Relaxed structures: LaTiSi2

Biaxial strain was applied to LaTiSi2 in the (001) plane. Positive strain is tensile. Indices refer to the conventional cell of the ordered crystal (Pmn21). The atoms and the rest of the lattice relaxed, so that the only stress is the imposed one.

LaTiSi2 (Pmn21), relaxed in PBE (VASP):
{"group": "Pmn2_1", "cell": {"a": 3.771, "b": 7.764, "c": 5.423}, "sites": [["La", "2a", 0, 0.5743, 0.1215], ["Si", "2a", 0, 0.1724, 0.8607], ["Si", "2a", 0, 0.7562, 0.6368], ["Ti", "2a", 0, 0.0616, 0.3809]]}

LaTiSi2 (Pmn21), relaxed in LDA (Quantum ESPRESSO):
{"group": "Pmn2_1", "cell": {"a": 3.693, "b": 7.682, "c": 5.287}, "sites": [["La", "2a", 0, 0.5709, 0.1227], ["Si", "2a", 0, 0.1713, 0.8579], ["Si", "2a", 0, 0.7586, 0.6388], ["Ti", "2a", 0, 0.0611, 0.3806]]}

LaTiSi2 (Pmn21), relaxed in PBEsol (CP2K):
{"group": "Pmn2_1", "cell": {"a": 3.756, "b": 7.725, "c": 5.401}, "sites": [["La", "2a", 0, 0.5741, 0.1218], ["Si", "2a", 0, 0.1707, 0.859], ["Si", "2a", 0, 0.7569, 0.6384], ["Ti", "2a", 0, 0.0623, 0.3808]]}

LaTiSi2 (Pmn21), -0.5% biaxial strain in the (001) plane, relaxed in PBE (VASP):
{"group": "Pmn2_1", "cell": {"a": 3.752, "b": 7.722, "c": 5.44}, "sites": [["La", "2a", 0, 0.5744, 0.121], ["Si", "2a", 0, 0.1723, 0.8612], ["Si", "2a", 0, 0.7557, 0.6366], ["Ti", "2a", 0, 0.0626, 0.3813]]}

LaTiSi2 (Pmn21), -0.5% biaxial strain in the (001) plane, relaxed in PBEsol (CP2K):
{"group": "Pmn2_1", "cell": {"a": 3.737, "b": 7.685, "c": 5.419}, "sites": [["La", "2a", 0, 0.5742, 0.1213], ["Si", "2a", 0, 0.1706, 0.8595], ["Si", "2a", 0, 0.7565, 0.638], ["Ti", "2a", 0, 0.0632, 0.3812]]}

LaTiSi2 (Pmn21), +0.5% biaxial strain in the (001) plane, relaxed in PBE (VASP):
{"group": "Pmn2_1", "cell": {"a": 3.79, "b": 7.799, "c": 5.406}, "sites": [["La", "2a", 0, 0.5741, 0.1219], ["Si", "2a", 0, 0.1724, 0.8602], ["Si", "2a", 0, 0.7566, 0.6372], ["Ti", "2a", 0, 0.0609, 0.3807]]}

LaTiSi2 (Pmn21), +0.5% biaxial strain in the (001) plane, relaxed in PBEsol (CP2K):
{"group": "Pmn2_1", "cell": {"a": 3.775, "b": 7.763, "c": 5.384}, "sites": [["La", "2a", 0, 0.574, 0.1223], ["Si", "2a", 0, 0.1707, 0.8584], ["Si", "2a", 0, 0.7574, 0.6388], ["Ti", "2a", 0, 0.0614, 0.3804]]}

LaTiSi2 (Pmn21), +1% biaxial strain in the (001) plane, relaxed in PBE (VASP):
{"group": "Pmn2_1", "cell": {"a": 3.809, "b": 7.838, "c": 5.39}, "sites": [["La", "2a", 0, 0.5742, 0.1223], ["Si", "2a", 0, 0.1725, 0.8597], ["Si", "2a", 0, 0.757, 0.6375], ["Ti", "2a", 0, 0.06, 0.3805]]}

LaTiSi2 (Pmn21), +1% biaxial strain in the (001) plane, relaxed in LDA (Quantum ESPRESSO):
{"group": "Pmn2_1", "cell": {"a": 3.729, "b": 7.759, "c": 5.253}, "sites": [["La", "2a", 0, 0.5707, 0.1237], ["Si", "2a", 0, 0.1715, 0.8569], ["Si", "2a", 0, 0.7596, 0.6396], ["Ti", "2a", 0, 0.0593, 0.3797]]}

LaTiSi2 (Pmn21), +1% biaxial strain in the (001) plane, relaxed in PBEsol (CP2K):
{"group": "Pmn2_1", "cell": {"a": 3.794, "b": 7.801, "c": 5.368}, "sites": [["La", "2a", 0, 0.574, 0.1228], ["Si", "2a", 0, 0.1708, 0.8579], ["Si", "2a", 0, 0.7579, 0.6392], ["Ti", "2a", 0, 0.0605, 0.3801]]}

LaTiSi2 (Pmn21), +1% biaxial strain in the (001) plane, other dimensions held, relaxed in PBE (VASP):
{"group": "Pmn2_1", "cell": {"a": 3.809, "b": 7.838, "c": 5.422}, "sites": [["La", "2a", 0, 0.5748, 0.122], ["Si", "2a", 0, 0.1724, 0.8603], ["Si", "2a", 0, 0.7566, 0.6371], ["Ti", "2a", 0, 0.0603, 0.3807]]}

LaTiSi2 (Pmn21), +1% biaxial strain in the (001) plane, other dimensions held, relaxed in PBEsol (CP2K):
{"group": "Pmn2_1", "cell": {"a": 3.794, "b": 7.801, "c": 5.401}, "sites": [["La", "2a", 0, 0.5746, 0.1224], ["Si", "2a", 0, 0.1706, 0.8585], ["Si", "2a", 0, 0.7574, 0.6387], ["Ti", "2a", 0, 0.0609, 0.3804]]}
